Relaxed structures: Ti5Ge3

One point defect at a time was put into Ti5Ge3: Ge-on-Ti antisite (8-fold site); Ge interstitial; H interstitial. The perfect cell has 32 atoms. Its lattice was held, and the atoms relaxed.

A neutral Ge-on-Ti antisite (8-fold site) in Ti5Ge3 (P63/mcm), 32-atom cell, relaxed in PBEsol (Quantum ESPRESSO):
{"group": "P312", "cell": {"a": 7.496, "c": 10.298}, "sites": [["Ge", "1c", "1/3", "2/3", 0], ["Ge", "6l", 0.0034, 0.3919, 0.6241], ["Ge", "6l", 0.3936, 0.0103, 0.1284], ["Ti", "1d", "1/3", "2/3", 0.5], ["Ti", "1e", "2/3", "1/3", 0], ["Ti", "1f", "2/3", "1/3", 0.5], ["Ti", "2h", "1/3", "2/3", 0.2406], ["Ti", "2i", "2/3", "1/3", 0.2545], ["Ti", "6l", 0.0017, 0.2477, 0.8735], ["Ti", "6l", 0.2505, 0.0015, 0.374]]}

A neutral H interstitial in Ti5Ge3 (P63/mcm), 32-atom cell, relaxed in PBEsol (Quantum ESPRESSO):
{"group": "P-31m", "cell": {"a": 7.496, "c": 10.298}, "sites": [["Ge", "6k", 0, 0.3897, 0.1252], ["Ge", "6k", 0, 0.3904, 0.6254], ["H", "1b", 0, 0, 0.5], ["Ti", "2c", "1/3", "2/3", 0], ["Ti", "2d", "1/3", "2/3", 0.5], ["Ti", "4h", "1/3", "2/3", 0.2502], ["Ti", "6k", 0, 0.2502, 0.8755], ["Ti", "6k", 0, 0.2511, 0.3758]]}
